Relaxed structures: ZrSiC2

One point defect at a time was put into ZrSiC2: C vacancy (site 4 of 8); C vacancy (site 6 of 8); Zr vacancy (site 1 of 4). The perfect cell has 48 atoms. Its lattice was held, and the atoms relaxed.

ZrSiC2 (P3m1), relaxed in PBEsol (Quantum ESPRESSO):
{"group": "P3m1", "cell": {"a": 3.302, "c": 22.244}, "sites": [["C", "1a", 0, 0, 0.4204], ["C", "1a", 0, 0, 0.8934], ["C", "1b", "1/3", "2/3", 0.0337], ["C", "1b", "1/3", "2/3", 0.2788], ["C", "1b", "1/3", "2/3", 0.6415], ["C", "1c", "2/3", "1/3", 0.1716], ["C", "1c", "2/3", "1/3", 0.5312], ["C", "1c", "2/3", "1/3", 0.7831], ["Si", "1a", 0, 0, 0.5052], ["Si", "1c", "2/3", "1/3", 0.2546], ["Si", "1c", "2/3", "1/3", 0.6174], ["Si", "1c", "2/3", "1/3", 0.8684], ["Zr", "1a", 0, 0, 0.9947], ["Zr", "1b", "1/3", "2/3", 0.1322], ["Zr", "1b", "1/3", "2/3", 0.3798], ["Zr", "1b", "1/3", "2/3", 0.742]]}

A neutral C vacancy (site 4 of 8) in ZrSiC2 (P3m1), 48-atom cell, relaxed in PBEsol (Quantum ESPRESSO):
{"group": "P31m", "cell": {"a": 5.72, "c": 22.244}, "sites": [["C", "1a", 0, 0, 0.1065], ["C", "2b", "1/3", "2/3", 0.1065], ["C", "2b", "1/3", "2/3", 0.5828], ["C", "3c", 0, 0.3333, 0.3605], ["C", "3c", 0, 0.3333, 0.9651], ["C", "3c", 0, 0.335, 0.7182], ["C", "3c", 0, 0.6647, 0.4714], ["C", "3c", 0, 0.6667, 0.2176], ["C", "3c", 0, 0.667, 0.8258], ["Si", "1a", 0, 0, 0.499], ["Si", "2b", "1/3", "2/3", 0.4976], ["Si", "3c", 0, 0.6667, 0.1318], ["Si", "3c", 0, 0.6669, 0.7422], ["Si", "3c", 0, 0.6677, 0.3848], ["Zr", "1a", 0, 0, 0.0046], ["Zr", "2b", "1/3", "2/3", 0.0046], ["Zr", "3c", 0, 0.3103, 0.6185], ["Zr", "3c", 0, 0.3333, 0.2592], ["Zr", "3c", 0, 0.3334, 0.866]]}

A neutral C vacancy (site 6 of 8) in ZrSiC2 (P3m1), 48-atom cell, relaxed in PBEsol (Quantum ESPRESSO) (doubtful: the result may have an error that comes from the set-up or the analysis):
{"group": "P31m", "cell": {"a": 5.72, "c": 22.244}, "sites": [["C", "1a", 0, 0, 0.5792], ["C", "2b", "1/3", "2/3", 0.1058], ["C", "2b", "1/3", "2/3", 0.5792], ["C", "3c", 0, 0.3208, 0.9692], ["C", "3c", 0, 0.3333, 0.7218], ["C", "3c", 0, 0.3336, 0.3566], ["C", "3c", 0, 0.6664, 0.8299], ["C", "3c", 0, 0.6667, 0.4678], ["C", "3c", 0, 0.6687, 0.2135], ["Si", "1a", 0, 0, 0.4943], ["Si", "2b", "1/3", "2/3", 0.4943], ["Si", "3c", 0, 0.6354, 0.1305], ["Si", "3c", 0, 0.6667, 0.7466], ["Si", "3c", 0, 0.6669, 0.3814], ["Zr", "1a", 0, 0, 0.0151], ["Zr", "2b", "1/3", "2/3", 0.0055], ["Zr", "3c", 0, 0.3326, 0.8702], ["Zr", "3c", 0, 0.3328, 0.2559], ["Zr", "3c", 0, 0.3333, 0.6203]]}

A neutral Zr vacancy (site 1 of 4) in ZrSiC2 (P3m1), 48-atom cell, relaxed in PBEsol (Quantum ESPRESSO):
{"group": "P31m", "cell": {"a": 5.72, "c": 22.244}, "sites": [["C", "1a", 0, 0, 0.3586], ["C", "1a", 0, 0, 0.7159], ["C", "1a", 0, 0, 0.9712], ["C", "2b", "1/3", "2/3", 0.3588], ["C", "2b", "1/3", "2/3", 0.728], ["C", "2b", "1/3", "2/3", 0.9599], ["C", "3c", 0, 0.2808, 0.8311], ["C", "3c", 0, 0.3323, 0.4697], ["C", "3c", 0, 0.3331, 0.2159], ["C", "3c", 0, 0.6565, 0.581], ["C", "3c", 0, 0.665, 0.1052], ["Si", "3c", 0, 0.3197, 0.7479], ["Si", "3c", 0, 0.3328, 0.1298], ["Si", "3c", 0, 0.333, 0.3829], ["Si", "3c", 0, 0.6645, 0.4956], ["Zr", "1a", 0, 0, 0.2572], ["Zr", "1a", 0, 0, 0.6167], ["Zr", "2b", "1/3", "2/3", 0.2572], ["Zr", "2b", "1/3", "2/3", 0.6246], ["Zr", "2b", "1/3", "2/3", 0.8635], ["Zr", "3c", 0, 0.6635, 0.0025]]}
